Relaxed structures: MgCd3O4

In MgCd3O4, every Cd atom was replaced by Ca, Zn or Hg. Each began in the structure of MgCd3O4, and the atoms and the lattice relaxed within its symmetry.

MgCd3O4 (Pmmm), relaxed in r2SCAN (VASP):
{"group": "Pmmm", "cell": {"a": 3.24, "b": 4.631, "c": 6.581}, "sites": [["Cd", "1c", 0, 0, 0.5], ["Cd", "2t", 0.5, 0.5, 0.2446], ["Mg", "1a", 0, 0, 0], ["O", "1e", 0, 0.5, 0], ["O", "1g", 0, 0.5, 0.5], ["O", "2s", 0.5, 0, 0.2234]]}

MgCa3O4 (Pmmm), relaxed in r2SCAN (VASP):
{"group": "Pmmm", "cell": {"a": 3.289, "b": 4.712, "c": 6.622}, "sites": [["Ca", "1c", 0, 0, 0.5], ["Ca", "2t", 0.5, 0.5, 0.2422], ["Mg", "1a", 0, 0, 0], ["O", "1e", 0, 0.5, 0], ["O", "1g", 0, 0.5, 0.5], ["O", "2s", 0.5, 0, 0.2283]]}

MgCa3O4 (Pmmm), relaxed in PBEsol (VASP):
{"group": "Pmmm", "cell": {"a": 3.276, "b": 4.686, "c": 6.585}, "sites": [["Ca", "1c", 0, 0, 0.5], ["Ca", "2t", 0.5, 0.5, 0.2426], ["Mg", "1a", 0, 0, 0], ["O", "1e", 0, 0.5, 0], ["O", "1g", 0, 0.5, 0.5], ["O", "2s", 0.5, 0, 0.2301]]}

MgZn3O4 (Pmmm), relaxed in r2SCAN (VASP):
{"group": "Pmmm", "cell": {"a": 3.016, "b": 4.254, "c": 6.023}, "sites": [["Mg", "1a", 0, 0, 0], ["O", "1e", 0, 0.5, 0], ["O", "1g", 0, 0.5, 0.5], ["O", "2s", 0.5, 0, 0.2443], ["Zn", "1c", 0, 0, 0.5], ["Zn", "2t", 0.5, 0.5, 0.2492]]}

MgHg3O4 (Pmmm), unstable to distortion according to a learned potential, relaxed in PBEsol (VASP):
{"group": "Pmmm", "cell": {"a": 3.336, "b": 4.49, "c": 7.101}, "sites": [["Hg", "1c", 0, 0, 0.5], ["Hg", "2t", 0.5, 0.5, 0.2395], ["Mg", "1a", 0, 0, 0], ["O", "1e", 0, 0.5, 0], ["O", "1g", 0, 0.5, 0.5], ["O", "2s", 0.5, 0, 0.2028]]}

MgZn3O4 (Pmmm), held on the lattice of MgCd3O4, relaxed in r2SCAN (VASP):
{"group": "Pmmm", "cell": {"a": 3.24, "b": 4.631, "c": 6.581}, "sites": [["Mg", "1a", 0, 0, 0], ["O", "1e", 0, 0.5, 0], ["O", "1g", 0, 0.5, 0.5], ["O", "2s", 0.5, 0, 0.247], ["Zn", "1c", 0, 0, 0.5], ["Zn", "2t", 0.5, 0.5, 0.2507]]}

MgZn3O4 (Pmmm), held on the lattice of MgCd3O4, relaxed in PBEsol (VASP):
{"group": "Pmmm", "cell": {"a": 3.237, "b": 4.615, "c": 6.562}, "sites": [["Mg", "1a", 0, 0, 0], ["O", "1e", 0, 0.5, 0], ["O", "1g", 0, 0.5, 0.5], ["O", "2s", 0.5, 0, 0.2485], ["Zn", "1c", 0, 0, 0.5], ["Zn", "2t", 0.5, 0.5, 0.2518]]}
